Relaxed structures: NaAlTe2

A uniaxial stress strained NaAlTe2 along [100]. Positive strain is tensile. Indices refer to the conventional cell of the ordered crystal (I4/mcm). The atoms and the rest of the lattice relaxed, so that the only stress is the imposed one.

NaAlTe2 (I4/mcm), unstable to distortion according to a learned potential, relaxed in PBEsol (GPAW):
{"group": "I4/mcm", "cell": {"a": 8.108, "c": 6.778}, "sites": [["Al", "4b", 0, 0.5, 0.25], ["Na", "4a", 0, 0, 0.25], ["Te", "8h", 0.1774, 0.3226, 0]]}

NaAlTe2 (I4/mcm), +1.5% uniaxial strain along [100], relaxed in PBEsol (GPAW):
{"group": "Ibam", "cell": {"a": 8.011, "b": 8.236, "c": 6.771}, "sites": [["Al", "4b", 0, 0.5, 0.25], ["Na", "4a", 0, 0, 0.25], ["Te", "8j", 0.1799, 0.3257, 0.5]]}

NaAlTe2 (I4/mcm), +3% uniaxial strain along [100], relaxed in PBEsol (GPAW):
{"group": "Ibam", "cell": {"a": 7.921, "b": 8.358, "c": 6.769}, "sites": [["Al", "4b", 0, 0.5, 0.25], ["Na", "4a", 0, 0, 0.25], ["Te", "8j", 0.1822, 0.3283, 0.5]]}

NaAlTe2 (I4/mcm), +4.5% uniaxial strain along [100], relaxed in PBEsol (GPAW):
{"group": "Ibam", "cell": {"a": 7.846, "b": 8.479, "c": 6.765}, "sites": [["Al", "4b", 0, 0.5, 0.25], ["Na", "4a", 0, 0, 0.25], ["Te", "8j", 0.1841, 0.3307, 0.5]]}

NaAlTe2 (I4/mcm), +4.5% uniaxial strain along [100], other dimensions held, relaxed in PBEsol (GPAW):
{"group": "Ibam", "cell": {"a": 8.114, "b": 8.479, "c": 6.773}, "sites": [["Al", "4b", 0, 0.5, 0.25], ["Na", "4a", 0, 0, 0.25], ["Te", "8j", 0.1787, 0.3306, 0.5]]}
